Relaxed structures: RhCo5Ir3

In RhCo5Ir3, every Co atom was replaced by Al or Cu. Each began in the structure of RhCo5Ir3, and the atoms and the lattice relaxed within its symmetry.

RhAl5Ir3 (Imm2), held on the lattice of RhCo5Ir3, relaxed in PBEsol (VASP):
{"group": "Imm2", "cell": {"a": 3.588, "b": 7.81, "c": 7.631}, "sites": [["Al", "2a", 0, 0, 0.6823], ["Al", "4d", 0, 0.3236, 0.9921], ["Al", "4d", 0, 0.3416, 0.6637], ["Ir", "2a", 0, 0, 0.3667], ["Ir", "4d", 0, 0.3305, 0.3116], ["Rh", "2a", 0, 0, 0.0161]]}
